Relaxed structures: Yb5Cu2Cd

In Yb5Cu2Cd, one Yb atom in 20 (3-fold site) was replaced by Lu, Hf or Ta. All runs used one cell of 32 atoms, in which the atoms and the lattice relaxed.

Yb5Cu2Cd (Fmmm), relaxed in PBEsol:
{"group": "Fmmm", "cell": {"a": 10.722, "b": 10.739, "c": 13.794}, "sites": [["Cd", "8f", 0.25, 0.25, 0.25], ["Cu", "8g", 0.1191, 0, 0], ["Cu", "8h", 0, 0.1192, 0.5], ["Yb", "8e", 0.25, 0.25, 0], ["Yb", "16m", 0, 0.1668, 0.1389], ["Yb", "16n", 0.1671, 0, 0.3612]]}

Lu substituting for Yb (3-fold site) in Yb5Cu2Cd (Fmmm), 1 in 20, relaxed in PBEsol:
32
Lattice="-3.7996 3.7879 6.8651 3.7879 -3.7996 6.8651 7.5746 7.5746 -0.014" pbc="T T T"
Yb 0.002 0.002 0.002
Yb 2.524 1.266 1.911
Yb 5.04 6.308 1.901
Cd 3.757 3.796 3.4
Cd 7.572 7.566 3.423
Yb 1.249 2.537 4.932
Yb 6.305 5.033 4.945
Yb 2.504 6.297 4.927
Yb 5.035 8.829 4.939
Yb 2.535 -1.259 4.964
Yb 5.058 1.265 4.955
Cu 4.714 -0.892 6.887
Yb -0.004 -0.004 6.867
Cu 2.902 0.92 6.887
Cu -0.916 2.878 6.864
Cu 6.647 2.853 6.893
Yb 3.776 3.783 6.86
Cu 0.892 4.686 6.867
Cu 8.475 4.681 6.858
Cu 4.679 6.663 6.852
Yb -0.011 7.57 6.86
Cu 2.869 8.473 6.852
Lu 5.053 1.259 8.721
Yb 2.539 -1.254 8.784
Yb 1.26 2.518 8.776
Yb 6.303 5.034 8.766
Yb 2.514 6.307 8.775
Yb 5.035 8.829 8.766
Cd 3.79 3.751 10.266
Cd 7.561 7.566 10.288
Yb 2.532 1.243 11.797
Yb 5.027 6.299 11.81

Hf substituting for Yb (3-fold site) in Yb5Cu2Cd (Fmmm), 1 in 20, relaxed in PBEsol:
32
Lattice="-3.8066 3.771 6.8043 3.771 -3.8066 6.8043 7.5573 7.5573 -0.0431" pbc="T T T"
Yb 3.767 3.772 0.001
Yb 2.513 1.253 1.893
Yb 5.018 6.292 1.866
Cd 3.691 3.796 3.305
Cd 7.551 7.534 3.372
Yb 2.455 6.244 4.815
Yb 2.547 -1.242 4.942
Yb 5.053 1.264 4.907
Yb 1.234 2.547 4.854
Yb 6.272 4.987 4.882
Yb 5 8.789 4.857
Yb 3.774 -3.798 6.805
Yb -0.01 -0.015 6.805
Cu -0.934 2.855 6.789
Yb 3.754 3.749 6.806
Cu 0.871 4.659 6.807
Cu 8.449 4.66 6.78
Cu 4.642 6.629 6.76
Cu 2.84 8.431 6.76
Cu 4.733 -0.858 6.865
Cu 2.93 0.944 6.865
Cu 6.591 2.802 6.872
Hf 5.05 1.261 8.541
Yb 2.572 -1.217 8.733
Yb 1.235 2.495 8.697
Yb 6.274 5 8.671
Yb 2.489 6.278 8.69
Yb 4.999 8.788 8.673
Cd 3.778 3.673 10.109
Cd 7.516 7.533 10.177
Yb 2.529 1.216 11.658
Yb 4.969 6.254 11.686

Ta substituting for Yb (3-fold site) in Yb5Cu2Cd (Fmmm), 1 in 20, relaxed in PBEsol:
32
Lattice="-3.8191 3.7484 6.7773 3.7484 -3.8191 6.7773 7.5389 7.5389 -0.0861" pbc="T T T"
Yb 3.75 3.763 -0.004
Yb 4.985 6.272 1.826
Yb 2.5 1.223 1.878
Cd 3.614 3.782 3.227
Cd 7.52 7.501 3.324
Yb 2.407 6.191 4.724
Yb 1.225 2.514 4.842
Yb 6.227 4.945 4.823
Yb 4.962 8.746 4.79
Yb 5.038 1.254 4.875
Yb 2.549 -1.235 4.956
Cu -0.963 2.821 6.749
Cu 8.419 4.635 6.718
Cu 4.601 6.589 6.693
Cu 2.805 8.385 6.693
Yb 3.74 -3.811 6.787
Yb -0.028 -0.044 6.787
Cu 6.566 2.782 6.817
Yb 3.728 3.715 6.773
Cu 0.844 4.628 6.771
Cu 4.738 -0.836 6.873
Cu 2.947 0.954 6.873
Ta 5.092 1.308 8.366
Yb 6.236 4.95 8.603
Yb 2.456 6.24 8.634
Yb 4.961 8.744 8.609
Yb 2.602 -1.181 8.73
Yb 1.188 2.465 8.655
Cd 3.747 3.579 10.004
Cd 7.465 7.485 10.101
Yb 2.478 1.189 11.619
Yb 4.91 6.192 11.601
